Relaxed structures: GeSi5N8

One point defect at a time was put into GeSi5N8: N vacancy (next to 3 Si); N interstitial. The perfect cell has 28 atoms. Its lattice was held, and the atoms relaxed.

A neutral N vacancy (next to 3 Si) in GeSi5N8 (I-4), 28-atom cell, spin-polarized, relaxed in PBEsol (VASP):
27
Lattice="-6.5001 0 0 0 -6.5001 0 0 0 6.5466" pbc="T T T"
Si -0.042 -0.064 0.01
N -5.004 -3.551 0.594
N -1.477 -3.02 0.575
Si -2.486 -1.626 0.842
Si -3.97 -4.945 0.924
N -1.49 -0.199 1.008
Ge -6.483 -3.242 1.632
N -3.497 -1.797 2.249
N -2.954 -4.608 2.312
Si -4.874 -0.66 2.304
Si -1.608 -5.714 2.458
N -0.149 -4.781 2.647
N -6.258 -1.733 2.662
Si -3.261 -3.202 3.289
N -4.734 -6.276 3.825
N -1.771 -0.227 3.854
Si -5.703 -4.883 4.114
Si -0.768 -1.623 4.077
N -4.689 -3.46 4.288
N -1.82 -3.019 4.292
Ge -3.267 -0.002 4.897
N -0.226 -5.097 5.538
N -6.297 -1.471 5.524
Si -1.635 -4.04 5.725
Si -4.887 -2.501 5.74
N -3.042 -5.031 5.977
N -3.54 -1.442 6.016

A neutral N interstitial in GeSi5N8 (I-4), 28-atom cell, spin-polarized, relaxed in PBEsol (VASP):
29
Lattice="-6.5001 0 0 0 -6.5001 0 0 0 6.5466" pbc="T T T"
N -5.164 -3.389 0.507
N -1.618 -3.036 0.597
Si -4.232 -4.801 0.67
Si -2.543 -1.574 0.792
N -5.162 -6.247 0.953
N -1.444 -0.22 0.969
Ge -0.101 -3.232 1.606
N -3.531 -4.328 2.168
N -3.51 -1.646 2.265
Si -4.96 -0.705 2.409
Si -1.435 -5.959 2.518
N -0.219 -4.73 2.667
N -6.319 -1.767 2.673
N -2.886 -5.2 2.926
Si -3.389 -3.039 3.315
N -4.869 -6.283 3.88
N -1.653 -0.336 3.967
Si -5.764 -4.813 4.109
Si -0.759 -1.726 4.14
N -4.764 -3.379 4.325
N -1.889 -3.04 4.254
Ge -3.245 -6.417 4.777
N -0.288 -5.018 5.526
N -6.334 -1.432 5.563
Si -1.724 -4.018 5.702
Si -4.912 -2.367 5.728
N -3.11 -5.007 5.944
N -3.509 -1.399 5.922
Si -0.07 -6.476 6.479
